Trigonal KNa6VO6 from first principles

The starting structure is that of KLi6BiO6 (R-3m), with Bi replaced by V, and Li replaced by Na.

Method
VASP relaxed the atoms and the lattice in PBE+U, with PBE PAW potentials (O, Na_pv, K_sv, V_pv), a 520 eV cutoff, Gaussian smearing of 0.05 eV, U = 3.25 eV on V d and 4×4×4 k-points along the computed cell's own vectors. r2SCAN was run once at that geometry, with no U, from the same starting spins. The spins are collinear and spin–orbit coupling is left out, so no moment has an orbital part. An atom's moment is the part within a sphere round it, so the atoms' moments needn't add up to the cell's.

Computing times, on virtual CPUs of a shared server
Method | k-points | Work | Runs | Total CPU time
PBE+U (VASP) | 4×4×4 | 1 cell of 14 atoms, relaxed | 6 | 2 h
r2SCAN (VASP) | 4×4×4 | 1 cell of 14 atoms, fixed geometry | 1 | 9.3 min
A total includes any relaxation, mostly from another method's geometry, and further runs for band edges, spin states, other properties or references, whose cells and meshes can differ.

A machine-learned potential finds that the relaxed structure, once disturbed, distorts and gains about 102 meV per atom or more. The PBE+U formation energy is against the pure elements, each relaxed by the same method but with no U on V. It includes the fitted corrections of Wang et al. (2021) that the Materials Project uses: −0.687 eV for each O and −1.700 eV for each V. In a test on known compounds, such values lay typically 0.05 eV per atom from measured enthalpies, and over 0.18 in one case of ten. It doesn't show whether the crystal is stable against other compounds.

Structure
The crystal is trigonal (R-3m). Its 14-atom cell in POSCAR format:
KNa6VO6
1.0
4.6531 2.6865 2.5599
-4.6531 2.6865 2.5599
0 -5.3729 2.5599
O Na K V
6 6 1 1
Direct
0.9536 0.2511 0.2511
0.2511 0.2511 0.9536
0.7489 0.0464 0.7489
0.0464 0.7489 0.7489
0.7489 0.7489 0.0464
0.2511 0.9536 0.2511
0.3367 0.6633 0
0 0.3367 0.6633
0.3367 0 0.6633
0 0.6633 0.3367
0.6633 0.3367 0
0.6633 0 0.3367
0.5 0.5 0.5
0 0 0

Spin moments in μB, in the same order of atoms:
PBE+U: 0.00 0.00 0.00 0.00 0.00 0.00 0.00 0.00 0.00 0.00 0.00 0.00 0.00 0.00
r2SCAN: 0.00 0.00 0.00 0.00 0.00 0.00 0.00 0.00 0.00 0.00 0.00 0.00 0.00 0.00

Results
Property | Method and value
Net spin moment of the 14-atom cell | PBE+U gives 0.00 μB, r2SCAN gives 0.00 μB
Formation energy | PBE+U gives −1.693 eV/atom
Volume | PBE+U gives 13.71 Å³ per atom

In PBE+U the state given has no atom with a moment of 0.1 μB or more, and a gap at the computed k-points. Its spins started with sizes of 3 μB on V. The crystal was first relaxed from a start with parallel spins, and two other patterns of signs were then tried at that geometry. Both ended with much the same moments as the first. An order that wasn't tried may lie lower. The relaxation kept the symmetry of the atoms and their starting spins. Any distortions of under 0.02 Å were then averaged out.